Relaxed structures: Y2Pd6B

One point defect at a time was put into Y2Pd6B: B vacancy; Y vacancy; Pd-on-Y antisite. The perfect cell has 36 atoms. Its lattice was held, and the atoms relaxed.

Y2Pd6B (Fm-3m), relaxed in r2SCAN+SOC:
{"group": "Fm-3m", "cell": {"a": 8.351}, "sites": [["B", "4a", 0, 0, 0], ["Pd", "24e", 0, 0, 0.2561], ["Y", "8c", 0.25, 0.25, 0.25]]}

A neutral B vacancy in Y2Pd6B (Fm-3m), 36-atom cell, relaxed in r2SCAN:
{"group": "Pm-3m", "cell": {"a": 8.352}, "sites": [["B", "3c", 0, 0.5, 0.5], ["Pd", "6e", 0, 0, 0.2482], ["Pd", "6f", 0.256, 0.5, 0.5], ["Pd", "12h", 0, 0.2438, 0.5], ["Y", "8g", 0.2467, 0.2467, 0.2467]]}

A neutral B vacancy in Y2Pd6B (Fm-3m), 36-atom cell, relaxed in PBEsol:
{"group": "Pm-3m", "cell": {"a": 8.282}, "sites": [["B", "3c", 0, 0.5, 0.5], ["Pd", "6e", 0, 0, 0.248], ["Pd", "6f", 0.2565, 0.5, 0.5], ["Pd", "12h", 0, 0.2431, 0.5], ["Y", "8g", 0.2468, 0.2468, 0.2468]]}

A neutral B vacancy in Y2Pd6B (Fm-3m), 36-atom cell, relaxed in r2SCAN+SOC:
{"group": "Pm-3m", "cell": {"a": 8.351}, "sites": [["B", "3c", 0, 0.5, 0.5], ["Pd", "6e", 0, 0, 0.2482], ["Pd", "6f", 0.256, 0.5, 0.5], ["Pd", "12h", 0, 0.2438, 0.5], ["Y", "8g", 0.2467, 0.2467, 0.2467]]}

A neutral Y vacancy in Y2Pd6B (Fm-3m), 36-atom cell, relaxed in r2SCAN:
{"group": "P-43m", "cell": {"a": 8.352}, "sites": [["B", "4e", 0.2469, 0.2469, 0.7531], ["Pd", "12i", 0.0066, 0.2469, 0.2469], ["Pd", "12i", 0.2499, 0.2499, 0.4953], ["Y", "1b", 0.5, 0.5, 0.5], ["Y", "3c", 0, 0.5, 0.5], ["Y", "3d", 0, 0, 0.5]]}

A neutral Y vacancy in Y2Pd6B (Fm-3m), 36-atom cell, relaxed in PBEsol:
{"group": "P-43m", "cell": {"a": 8.282}, "sites": [["B", "4e", 0.2474, 0.2474, 0.7526], ["Pd", "12i", 0.0068, 0.2467, 0.2467], ["Pd", "12i", 0.2498, 0.2498, 0.4944], ["Y", "1b", 0.5, 0.5, 0.5], ["Y", "3c", 0, 0.5, 0.5], ["Y", "3d", 0, 0, 0.5]]}

A neutral Y vacancy in Y2Pd6B (Fm-3m), 36-atom cell, relaxed in r2SCAN+SOC:
{"group": "P-43m", "cell": {"a": 8.351}, "sites": [["B", "4e", 0.2468, 0.2468, 0.7532], ["Pd", "12i", 0.0066, 0.2469, 0.2469], ["Pd", "12i", 0.2499, 0.2499, 0.4953], ["Y", "1b", 0.5, 0.5, 0.5], ["Y", "3c", 0, 0.5, 0.5], ["Y", "3d", 0, 0, 0.5]]}

A neutral Pd-on-Y antisite in Y2Pd6B (Fm-3m), 36-atom cell, relaxed in r2SCAN:
{"group": "P-43m", "cell": {"a": 8.352}, "sites": [["B", "4e", 0.2485, 0.2485, 0.7515], ["Pd", "1a", 0, 0, 0], ["Pd", "12i", 0.0056, 0.2469, 0.2469], ["Pd", "12i", 0.2498, 0.2498, 0.4945], ["Y", "1b", 0.5, 0.5, 0.5], ["Y", "3c", 0, 0.5, 0.5], ["Y", "3d", 0, 0, 0.5]]}

A neutral Pd-on-Y antisite in Y2Pd6B (Fm-3m), 36-atom cell, relaxed in PBEsol:
{"group": "P-43m", "cell": {"a": 8.282}, "sites": [["B", "4e", 0.2488, 0.2488, 0.7512], ["Pd", "1a", 0, 0, 0], ["Pd", "12i", 0.006, 0.2467, 0.2467], ["Pd", "12i", 0.2498, 0.2498, 0.4938], ["Y", "1b", 0.5, 0.5, 0.5], ["Y", "3c", 0, 0.5, 0.5], ["Y", "3d", 0, 0, 0.5]]}

A neutral Pd-on-Y antisite in Y2Pd6B (Fm-3m), 36-atom cell, relaxed in r2SCAN+SOC:
{"group": "P-43m", "cell": {"a": 8.351}, "sites": [["B", "4e", 0.2485, 0.2485, 0.7515], ["Pd", "1a", 0, 0, 0], ["Pd", "12i", 0.0056, 0.2469, 0.2469], ["Pd", "12i", 0.2498, 0.2498, 0.4945], ["Y", "1b", 0.5, 0.5, 0.5], ["Y", "3c", 0, 0.5, 0.5], ["Y", "3d", 0, 0, 0.5]]}
